Relaxed structures: TaVN2

A uniaxial stress strained TaVN2 along [0001]. Positive strain is tensile. The atoms and the rest of the lattice relaxed, so that the only stress is the imposed one.

TaVN2 (P-6), relaxed in PBE (GPAW):
{"group": "P-6", "cell": {"a": 5.093, "c": 5.595}, "sites": [["N", "6l", 0.0617, 0.3292, 0.245], ["Ta", "1d", "1/3", "2/3", 0.5], ["Ta", "2i", "2/3", "1/3", 0.2501], ["V", "1a", 0, 0, 0], ["V", "1b", 0, 0, 0.5], ["V", "1c", "1/3", "2/3", 0]]}

TaVN2 (P-6), -0.75% uniaxial strain along [0001], relaxed in PBE (GPAW):
{"group": "P-6", "cell": {"a": 5.099, "c": 5.553}, "sites": [["N", "6l", 0.0615, 0.329, 0.245], ["Ta", "1d", "1/3", "2/3", 0.5], ["Ta", "2i", "2/3", "1/3", 0.2501], ["V", "1a", 0, 0, 0], ["V", "1b", 0, 0, 0.5], ["V", "1c", "1/3", "2/3", 0]]}

TaVN2 (P-6), +0.75% uniaxial strain along [0001], relaxed in PBE (GPAW):
{"group": "P-6", "cell": {"a": 5.086, "c": 5.637}, "sites": [["N", "6l", 0.062, 0.3294, 0.245], ["Ta", "1d", "1/3", "2/3", 0.5], ["Ta", "2i", "2/3", "1/3", 0.25], ["V", "1a", 0, 0, 0], ["V", "1b", 0, 0, 0.5], ["V", "1c", "1/3", "2/3", 0]]}

TaVN2 (P-6), +1.5% uniaxial strain along [0001], relaxed in PBE (GPAW):
{"group": "P-6", "cell": {"a": 5.079, "c": 5.679}, "sites": [["N", "6l", 0.0623, 0.3296, 0.245], ["Ta", "1d", "1/3", "2/3", 0.5], ["Ta", "2i", "2/3", "1/3", 0.25], ["V", "1a", 0, 0, 0], ["V", "1b", 0, 0, 0.5], ["V", "1c", "1/3", "2/3", 0]]}

TaVN2 (P-6), +1.5% uniaxial strain along [0001], other dimensions held, relaxed in PBE (GPAW):
{"group": "P-6", "cell": {"a": 5.093, "c": 5.679}, "sites": [["N", "6l", 0.0618, 0.3297, 0.2452], ["Ta", "1d", "1/3", "2/3", 0.5], ["Ta", "2i", "2/3", "1/3", 0.2501], ["V", "1a", 0, 0, 0], ["V", "1b", 0, 0, 0.5], ["V", "1c", "1/3", "2/3", 0]]}
